Relaxed structures: NbTaSi2

Films of NbTaSi2 with (010) faces were cut to different thicknesses. Each has the bulk's composition, and bare surfaces. Indices refer to the conventional cell of the ordered crystal (Amm2). The in-plane lattice was held at the bulk's, and all atoms relaxed.

The (010) surface of NbTaSi2 (Amm2), 4.9 Å film, relaxed in PBE (VASP):
12
Lattice="4.9353 0 0 0 7.9931 0 0 0 16.2604" pbc="T T F"
Si 4.275 2.003 6.493
Si 4.275 5.99 6.493
Nb 2.672 0 6.551
Ta 2.654 3.997 6.713
Nb 4.871 0 8.13
Si 1.915 1.916 8.13
Ta 0.024 3.997 8.13
Si 1.915 6.078 8.13
Ta 2.654 3.997 9.547
Nb 2.672 0 9.71
Si 4.275 2.003 9.768
Si 4.275 5.99 9.768

The (010) surface of NbTaSi2 (Amm2), 6.5 Å film, relaxed in PBE (VASP):
16
Lattice="4.9353 0 0 0 7.9931 0 0 0 17.8907" pbc="T T F"
Nb 2.735 0 6.575
Si 4.339 2.009 6.606
Si 4.339 5.984 6.606
Ta 2.716 3.997 6.654
Si 1.762 1.968 7.948
Si 1.762 6.025 7.948
Nb 0.019 0 8.163
Ta 0.064 3.997 8.168
Nb 2.487 0 9.728
Ta 2.532 3.997 9.722
Si 4.229 1.968 9.943
Si 4.229 6.025 9.943
Ta 0.249 3.997 11.236
Nb 0.268 0 11.315
Si 1.872 2.009 11.285
Si 1.872 5.984 11.285

The (010) surface of NbTaSi2 (Amm2), 8.2 Å film, relaxed in PBE (VASP):
20
Lattice="4.9353 0 0 0 7.9931 0 0 0 19.5209" pbc="T T F"
Nb 2.685 0 6.589
Si 4.252 2.01 6.558
Si 4.252 5.983 6.558
Ta 2.664 3.997 6.653
Nb 0.043 0 8.127
Si 1.874 1.976 8.086
Ta 0.077 3.997 8.136
Si 1.874 6.017 8.086
Nb 2.526 0 9.76
Si 4.378 1.987 9.76
Ta 2.552 3.997 9.76
Si 4.378 6.006 9.76
Nb 0.043 0 11.394
Si 1.874 1.976 11.435
Ta 0.077 3.997 11.385
Si 1.874 6.017 11.435
Nb 2.685 0 12.932
Ta 2.664 3.997 12.868
Si 4.252 2.01 12.963
Si 4.252 5.983 12.963

The (010) surface of NbTaSi2 (Amm2), 9.8 Å film, relaxed in PBE (VASP):
24
Lattice="4.9353 0 0 0 7.9931 0 0 0 21.1511" pbc="T T F"
Nb 2.707 0 6.583
Si 4.295 2.007 6.579
Si 4.295 5.986 6.579
Ta 2.692 3.997 6.65
Si 1.847 1.976 8.037
Si 1.847 6.017 8.037
Nb 0.047 0 8.137
Ta 0.073 3.997 8.151
Nb 2.536 0 9.753
Si 4.324 1.986 9.805
Ta 2.556 3.997 9.765
Si 4.324 6.007 9.805
Si 1.856 1.986 11.346
Si 1.856 6.007 11.346
Nb 0.068 0 11.398
Ta 0.089 3.997 11.386
Nb 2.515 0 13.014
Ta 2.541 3.997 13
Si 4.315 1.976 13.115
Si 4.315 6.017 13.115
Ta 0.224 3.997 14.501
Nb 0.239 0 14.568
Si 1.827 2.007 14.572
Si 1.827 5.986 14.572
